CrSn2 (I4/mcm)

This crystal was built from FeSn2 (I4/mcm) by replacing Fe by Cr.

How was it computed?
PBEsol: plane-wave DFT (VASP), gave the structure
SevenNet-0: machine-learned potential, relaxed for itself
r2SCAN: meta-GGA DFT (VASP), at the PBEsol geometry

Computing times, on virtual CPUs of a shared Intel Xeon server
Method | k-points | One run
PBEsol (VASP) | 8×8×4 | not given
r2SCAN (VASP) | 8×8×4 | not given
SevenNet-0 | n/a | under 1 s on 1 CPU
PBEsol+DMFT (w2dynamics) | 10×10×10 | 7.9 min on 8 CPUs
One run is the wall time to compute the 12-atom cell from scratch, at fixed geometry with those k-points, plus any analysis of its bands, orbitals and charges, which differs between methods. DMFT's k-points and times are for primitive cells, which can have fewer atoms, and one run covers its bands and all the iterations of its loop.

The properties listed below are for a state with no moment on Cr. The density of states is a broadened average over interpolated bands, and can be 20% or more from the value at the Fermi level itself.

Where are the atoms?
{"space_group": "I4/mcm (No. 140)", "abc_angstrom": [6.576, 6.576, 5.143], "angles": [90, 90, 90], "sites": [["Cr", "4a", 0, 0, 0.25], ["Sn", "8h", 0.1603, 0.3397, 0]]}

What does the calculation predict?
Property | PBEsol | SevenNet-0 | r2SCAN
Formation energy (eV/atom) | 0.072 | 0.068 | n/a
Volume per atom (Å³) | 18.53 | 19.76 | n/a
Density of states within 0.4 eV of E_F (states/eV per atom) | 0.79 | n/a | 0.67

It has no band gap in PBEsol, and the states at the Fermi level are mainly Cr d. Dynamical mean-field theory (PBEsol+DMFT in w2dynamics; U = 4.5 eV and J = 0.7 eV on Cr d) describes the paramagnet at 600 K. Such results depend on U and J. The paramagnet is a metal whose quasiparticles are damped, so its mass enhancement is rough. It has a mass enhancement of 2.0 and unscreened d moments of up to 1.0 μB.

What is known of its stability?
At 0 K, SevenNet-0 finds it unstable, with imaginary vibration at the zone centre (down to 57i cm⁻¹). In PBEsol it is unstable against its elements.